Crystal record: FeCr3C4 (Pmmm)

FeCr3C4 was modelled from VCr3N4 (Pmmm; itself made from CrN by substitution) by replacing N by C, then replacing V by Fe.

Method
Structure relaxed by PBE in a DFT program. Also run on that structure: r2SCAN. Relaxed separately: the machine-learned potential PET-OMat-S.

Computing times, on virtual CPUs of a shared Intel Xeon (Granite Rapids) server
Method | k-points | One run
PBE | 13×9×7 | 2.4 min on 2 CPUs
r2SCAN | 13×9×7 | 75 s on 4 CPUs
PET-OMat-S | n/a | under 1 s on 1 CPU
One run is the wall time to compute the 8-atom cell from scratch, at fixed geometry with those k-points, plus any analysis of its bands, orbitals and charges, which differs between methods.

The density of states is a broadened average over interpolated bands, and can be 20% or more from the value at the Fermi level itself. The formation energy's elemental references include diamond-cubic C. Bulk FeCr3C4 was computed with parallel spins. At its relaxed geometry under PBE, the lower of two antiparallel starts ends about 30 meV per magnetic atom higher, and no other order was tried.

Structure
The crystal is orthorhombic (Pmmm). Its primitive cell in POSCAR format:
FeCr3C4
1.0
2.8803 0 0
0 4.0947 0
0 0 5.7664
C Fe Cr
4 1 3
Direct
0 0.5 0
0.5 0 0.2486
0 0.5 0.5
0.5 0 0.7514
0 0 0
0.5 0.5 0.2454
0 0 0.5
0.5 0.5 0.7546

Stability
At 0 K, PET-OMat-S finds no imaginary vibration in a supercell of 32 atoms. In PBE it is unstable against its elements.

Properties
Property | Method and value
Formation energy (eV/atom) | PBE gives 0.193, PET-OMat-S gives 0.220
Spin moment per atom (μB) | PBE gives 0.67, r2SCAN gives 0.89
Volume per atom (Å³) | PBE gives 8.50, PET-OMat-S gives 8.39
Bulk modulus (GPa) | PET-OMat-S gives 283
Density of states at E_F (states/eV per atom) | PBE gives 0.75, r2SCAN gives 0.46

It has no band gap in PBE, and the states at the Fermi level are mainly Cr d and Fe d.